Relaxed structures: Cd5Zn2Se3Te4

One point defect at a time was put into Cd5Zn2Se3Te4: Te vacancy (site 1 of 4); Zn-on-Te antisite (site 3 of 4); F interstitial. The perfect cell has 28 atoms. Its lattice was held, and the atoms relaxed.

Cd5Zn2Se3Te4 (P1), relaxed in PBEsol:
28
Lattice="0 -8.7382 0 9.528 -2.1846 0.0094 -4.0019 -4.3691 9.9664" pbc="T T T"
Cd 0.228 -8.738 0.094
Cd 0.228 -4.369 0.094
Te 8.065 -8.738 0.439
Te 8.065 -4.369 0.439
Zn 3.501 -6.554 1.488
Zn 3.501 -2.185 1.488
Se 2.264 -8.739 1.779
Se 2.264 -4.37 1.779
Zn 6.966 -8.738 2.808
Zn 6.966 -4.369 2.808
Te 5.52 -10.923 3.169
Te 5.52 -6.554 3.169
Cd 1.116 -8.738 4.166
Cd 1.116 -4.368 4.166
Te -0.581 -10.922 4.519
Te -0.581 -6.553 4.519
Cd 4.454 -10.923 5.776
Cd 4.454 -6.554 5.776
Se 2.985 -8.739 6.044
Se 2.985 -4.37 6.044
Cd -1.669 -10.922 7.088
Cd -1.669 -6.553 7.088
Se 6.435 -10.923 7.51
Se 6.435 -6.553 7.51
Cd 2.024 -13.106 8.491
Cd 2.024 -8.737 8.491
Te 0.376 -10.922 8.984
Te 0.376 -6.553 8.984

A neutral Te vacancy (site 1 of 4) in Cd5Zn2Se3Te4 (P1), 28-atom cell, relaxed in PBEsol:
27
Lattice="0 -8.7382 0 9.528 -2.1846 0.0094 -4.0019 -4.3691 9.9664" pbc="T T T"
Te 8.168 -4.346 0.354
Zn 3.415 -6.577 1.348
Zn 3.303 -2.168 1.3
Se 2.022 -8.659 1.602
Se 2.081 -4.441 1.639
Zn 7.017 -4.364 2.695
Te 5.377 -10.988 3.08
Te 5.446 -6.504 3.095
Zn 6.685 -8.763 3.299
Cd 1.168 -8.755 4.116
Cd 1.163 -4.362 4.161
Te -0.572 -10.922 4.481
Te -0.59 -6.567 4.557
Cd 4.495 -10.977 5.795
Cd 4.457 -6.51 5.761
Se 3.021 -8.747 6.025
Se 2.973 -4.37 6.172
Cd -1.499 -10.994 7.128
Cd -1.596 -6.519 7.237
Se -2.994 -8.796 7.508
Se 6.433 -6.523 7.522
Cd 1.992 -8.74 8.517
Cd 2.878 -13.097 8.983
Te 0.641 -11.12 8.984
Te 0.601 -6.371 8.99
Cd 5.324 -14.748 9.932
Cd 5.417 -11.342 9.935

A neutral Zn-on-Te antisite (site 3 of 4) in Cd5Zn2Se3Te4 (P1), 28-atom cell, relaxed in PBEsol:
28
Lattice="0 -8.7382 0 9.528 -2.1846 0.0094 -4.0019 -4.3691 9.9664" pbc="T T T"
Te 7.755 -8.821 0.131
Cd 0.201 -8.63 0.118
Te 8.117 -4.35 0.564
Zn 3.469 -6.687 1.532
Zn 3.543 -2.54 1.584
Se 2.305 -8.907 1.731
Se 2.13 -4.574 1.726
Zn 6.959 -8.769 2.626
Zn 6.963 -4.394 2.921
Te 5.518 -6.602 3.185
Te 5.524 -10.937 3.267
Cd 1.161 -8.793 4.14
Cd 1.147 -4.41 4.16
Te -0.574 -6.603 4.366
Te -0.553 -10.955 4.605
Cd 4.495 -6.502 5.818
Cd 4.593 -10.72 5.938
Se 3.094 -4.245 5.965
Se 2.934 -8.631 6.159
Cd -1.737 -10.661 7.149
Cd -1.109 -6.008 7.064
Se 6.498 -6.401 7.537
Se -2.856 -8.329 7.567
Cd 1.387 -4.641 7.924
Cd 2.104 -8.87 8.659
Te 0.348 -10.958 9.008
Zn 0.35 -6.731 9.282
Cd -3.929 -8.863 9.941

A neutral Zn-on-Te antisite (site 3 of 4) in Cd5Zn2Se3Te4 (P1), 28-atom cell, relaxed in r2SCAN:
28
Lattice="0 -8.8139 0 9.6132 -2.2035 0.0109 -4.0363 -4.4069 10.061" pbc="T T T"
Cd 0.076 -4.518 0.001
Cd 0.219 -8.669 0.141
Te 7.826 -8.883 0.165
Te 8.188 -4.365 0.573
Zn 3.71 -2.772 1.525
Zn 3.469 -6.767 1.563
Se 2.328 -8.959 1.741
Se 2.138 -4.654 1.777
Zn 7.001 -8.851 2.668
Zn 7.037 -4.44 2.958
Te 5.56 -6.655 3.207
Te 5.575 -11.053 3.313
Cd 1.177 -8.85 4.142
Cd 1.15 -4.446 4.218
Te -0.592 -6.655 4.415
Te -0.547 -11.035 4.646
Cd 4.549 -6.55 5.871
Cd 4.626 -10.815 5.99
Se 3.116 -4.283 6.031
Se 2.966 -8.696 6.197
Cd -1.163 -6.074 7.115
Cd -1.755 -10.743 7.203
Se -2.907 -8.41 7.65
Se 6.554 -6.443 7.615
Cd 1.41 -4.643 8.009
Cd 2.188 -9.015 8.705
Te 0.336 -11.023 9.101
Zn 0.284 -6.656 9.365

A neutral F interstitial in Cd5Zn2Se3Te4 (P1), 28-atom cell, relaxed in PBEsol:
29
Lattice="0 -8.7382 0 9.528 -2.1846 0.0094 -4.0019 -4.3691 9.9664" pbc="T T T"
Cd 0.229 -8.631 0.033
Cd 0.187 -4.48 0.02
Te 8.124 -4.36 0.277
Te 7.971 -8.753 0.58
Zn 3.497 -6.536 1.338
Zn 3.519 -2.2 1.289
Se 2.304 -8.744 1.666
Se 2.266 -4.361 1.652
Zn 7.031 -4.377 2.632
Te 5.508 -11.014 2.991
Te 5.499 -6.463 3.011
Zn 6.81 -8.732 3.227
Cd 1.163 -8.779 4.048
Cd 1.319 -4.326 4.138
Te -0.388 -6.515 4.425
Te -0.547 -2.222 4.389
F 6.026 -8.748 5.204
Cd 4.604 -10.781 5.667
Cd 4.556 -6.686 5.665
Se 2.934 -8.754 5.983
Se 3.18 -4.349 5.981
Cd -1.797 -6.547 6.868
Cd -1.596 -10.935 6.981
Se 6.498 -10.991 7.492
Se 6.462 -6.489 7.484
Cd 2.181 -13.147 8.402
Cd 1.994 -8.699 8.425
Te 0.347 -6.5 8.784
Te 0.453 -10.969 8.868

A neutral F interstitial in Cd5Zn2Se3Te4 (P1), 28-atom cell, relaxed in r2SCAN:
29
Lattice="0 -8.8139 0 9.6132 -2.2035 0.0109 -4.0363 -4.4069 10.061" pbc="T T T"
Cd 0.237 -8.706 0.031
Cd 0.198 -4.518 0.02
Te 8.197 -4.398 0.288
Te 8.05 -8.828 0.57
Zn 3.536 -6.596 1.348
Zn 3.556 -2.215 1.298
Se 2.328 -8.818 1.682
Se 2.296 -4.399 1.665
Zn 7.096 -4.415 2.661
Te 5.558 -11.108 3.015
Te 5.549 -6.519 3.036
Zn 6.847 -8.808 3.315
Cd 1.174 -8.853 4.082
Cd 1.339 -4.364 4.173
Te -0.551 -2.241 4.428
Te -0.394 -6.571 4.465
F 6.071 -8.825 5.269
Cd 4.649 -10.86 5.721
Cd 4.605 -6.759 5.719
Se 2.951 -8.829 6.042
Se 3.212 -4.388 6.031
Cd -1.829 -6.604 6.926
Cd -1.612 -11.029 7.044
Se 6.554 -11.089 7.564
Se 6.52 -6.542 7.557
Cd 2.208 -13.262 8.472
Cd 2.013 -8.774 8.509
Te 0.348 -6.557 8.869
Te 0.456 -11.064 8.952
